Computed properties of HfWC (P31m)

This crystal was built from TiWC (P31m; itself made from Ta2N by substitution) by replacing Ti by Hf.

Structure relaxed by r2SCAN in a DFT program. Relaxed separately: the hybrid HSE06 and PBEsol.

Computing times, on virtual CPUs of a shared Intel Xeon server
Method | k-points | One run
r2SCAN | 8×8×7 | 2.4 min on 1 CPU
PBEsol | 8×8×7 | 2.2 min on 1 CPU
r2SCAN+SOC | 8×8×7 | 3.9 min on 2 CPUs
HSE06 | 8×8×7 | 2.6 min on 8 CPUs
One run is the wall time to compute the 9-atom cell from scratch, at fixed geometry with those k-points, plus any analysis of its bands, orbitals and charges, which differs between methods.

The formation energy's elemental references include diamond-cubic C. The resistivity is only the part that phonons cause in a perfect, ordered crystal, by the Boltzmann equation with harmonic phonons and no thermal expansion. In tests, half of 74 compounds measured 1.1 to 2 times r2SCAN's value, or 1.2 to 2.1 times PBEsol's, in part from their defects. A quarter measured more, carbides often several times as much, and a few about a third less than was computed. Spin-orbit coupling is left out, and can matter with Hf or W: in tests with Ta, W, Re, Ir and Pt, leaving it out put the resistivity 4 to 36% low. The mean over directions is the inverse of the mean conductivity, and is near a polycrystal's value. HSE06 tends to make a metal's bands too wide and its moments too large, so a GGA is often nearer to measurement.

The crystal is trigonal, P31m (No. 157), with a = 5.404 Å, c = 4.964 Å. Its sites are C 2b (1/3, 2/3, 0.519), 1a (0, 0, 0.977); Hf 3c (0, 0.6647, 0.245); W 3c (0, 0.3392, 0.751).

Formation energy (eV/atom): r2SCAN gives −0.472, HSE06 gives −0.440, PBEsol gives −0.459
Volume per atom (Å³): r2SCAN gives 13.95, HSE06 gives 13.87, PBEsol gives 13.72
Resistivity from phonons at 300 K (mean over directions), in μΩ cm: r2SCAN gives 69.0, PBEsol gives 68.2
Bulk modulus (GPa): PBEsol gives 262

It has no band gap in r2SCAN, and the states at the Fermi level are mainly W d and Hf d. It has none in HSE06 either.

At 0 K, r2SCAN finds no imaginary vibration in a supercell of 108 atoms.